Crystal record: Ti3Se4Te2 (P3m1)

This crystal was modelled from Hf3Se4Te2 (P3m1; itself made from HfSe2 by substitution) by replacing Hf by Ti.

We optimised the atoms and lattice with plane-wave r2SCAN+D3(BJ) in our DFT code, keeping the symmetry. For comparison we relaxed it with the hybrid HSE06+D3(BJ) (our DFT code) and rVV10 (our DFT code).

Computing times, on virtual CPUs of a shared AMD EPYC server
Method | k-points | One run
r2SCAN+D3(BJ) (our DFT code) | 10×10×2 | 64 s on 1 CPU
rVV10 (our DFT code) | 10×10×2 | 50 s on 1 CPU
r2SCAN+rVV10 (VASP) | 10×10×2 | not given
HSE06+D3(BJ) (our DFT code) | 10×10×2 | 54 s on 8 CPUs
One run is the wall time to compute the 9-atom cell from scratch, at fixed geometry with those k-points, plus any analysis of its bands, orbitals and charges, which differs between methods.

HSE06+D3(BJ) (our DFT code): In tests on layered crystals, this functional made a layer's own lattice about 1% too small, and put the layers about 3% too close. HSE06+D3(BJ) tends to make a metal's bands too wide and its moments too large, so a GGA is often nearer to measurement. The density of states is a broadened average over interpolated bands, and can be 20% or more from the value at the Fermi level itself.

Formation energy (eV/atom): r2SCAN+D3(BJ) gives −1.146, HSE06+D3(BJ) gives −1.133, rVV10 gives −0.940
Volume per atom (Å³): r2SCAN+D3(BJ) gives 23.61, HSE06+D3(BJ) gives 21.69, rVV10 gives 24.38
Bulk modulus (GPa): rVV10 gives 35
Density of states at E_F (states/eV per atom): r2SCAN+D3(BJ) gives 0.33, HSE06+D3(BJ) gives 0.23, rVV10 gives 0.43

It has no band gap in r2SCAN+D3(BJ), and the states at the Fermi level are mainly Ti d. It has none in HSE06+D3(BJ) either.

At 0 K, r2SCAN+D3(BJ) finds no imaginary vibration at the zone centre.

data_Ti3Se4Te2
_symmetry_space_group_name_H-M 'P3m1'
_symmetry_Int_Tables_number 156
_cell_length_a 3.607
_cell_length_b 3.607
_cell_length_c 18.863
_cell_angle_alpha 90
_cell_angle_beta 90
_cell_angle_gamma 120
loop_
_atom_site_label
_atom_site_fract_x
_atom_site_fract_y
_atom_site_fract_z
Se1 0.6667 0.3333 0.2603
Se2 0.6667 0.3333 0.577
Se3 0.3333 0.6667 0.4186
Se4 0.6667 0.3333 0.9184
Te1 0.3333 0.6667 0.091
Te2 0.3333 0.6667 0.7493
Ti1 0 0 0.9938
Ti2 0 0 0.3394
Ti3 0 0 0.652